Relaxed structures: In3Se

In In3Se, every Se atom was replaced by S or Te. Each began in the structure of In3Se, and the atoms and the lattice relaxed within its symmetry.

In3Se (R-3m), relaxed in PBEsol (our DFT code):
{"group": "R-3m", "cell": {"a": 3.923, "c": 23.293}, "sites": [["In", "3a", 0, 0, 0], ["In", "6c", 0, 0, 0.2438], ["Se", "3b", 0, 0, 0.5]]}

In3Se (R-3m), relaxed in LAK (VASP):
{"group": "R-3m", "cell": {"a": 4.131, "c": 24.48}, "sites": [["In", "3a", 0, 0, 0], ["In", "6c", 0, 0, 0.2409], ["Se", "3b", 0, 0, 0.5]]}

In3S (R-3m), relaxed in r2SCAN (our DFT code) (doubtful: two programs disagree under PBEsol):
{"group": "R-3m", "cell": {"a": 3.881, "c": 23.191}, "sites": [["In", "3a", 0, 0, 0], ["In", "6c", 0, 0, 0.2408], ["S", "3b", 0, 0, 0.5]]}

In3S (R-3m), relaxed in PBEsol (our DFT code) (doubtful: two programs disagree under PBEsol):
{"group": "R-3m", "cell": {"a": 3.789, "c": 23.545}, "sites": [["In", "3a", 0, 0, 0], ["In", "6c", 0, 0, 0.2398], ["S", "3b", 0, 0, 0.5]]}

In3S (R-3m), relaxed in LAK (VASP):
{"group": "R-3m", "cell": {"a": 4.005, "c": 24.499}, "sites": [["In", "3a", 0, 0, 0], ["In", "6c", 0, 0, 0.2377], ["S", "3b", 0, 0, 0.5]]}

In3Te (R-3m), relaxed in LAK (VASP):
{"group": "R-3m", "cell": {"a": 4.367, "c": 24.414}, "sites": [["In", "3a", 0, 0, 0], ["In", "6c", 0, 0, 0.2455], ["Te", "3b", 0, 0, 0.5]]}

In3S (R-3m), held on the lattice of In3Se, relaxed in r2SCAN (our DFT code):
{"group": "R-3m", "cell": {"a": 3.985, "c": 23.296}, "sites": [["In", "3a", 0, 0, 0], ["In", "6c", 0, 0, 0.24], ["S", "3b", 0, 0, 0.5]]}

In3S (R-3m), held on the lattice of In3Se, relaxed in PBEsol (our DFT code):
{"group": "R-3m", "cell": {"a": 3.923, "c": 23.292}, "sites": [["In", "3a", 0, 0, 0], ["In", "6c", 0, 0, 0.2395], ["S", "3b", 0, 0, 0.5]]}

In3S (R-3m), held on the lattice of In3Se, relaxed in LAK (VASP):
{"group": "R-3m", "cell": {"a": 4.131, "c": 24.482}, "sites": [["In", "3a", 0, 0, 0], ["In", "6c", 0, 0, 0.2366], ["S", "3b", 0, 0, 0.5]]}
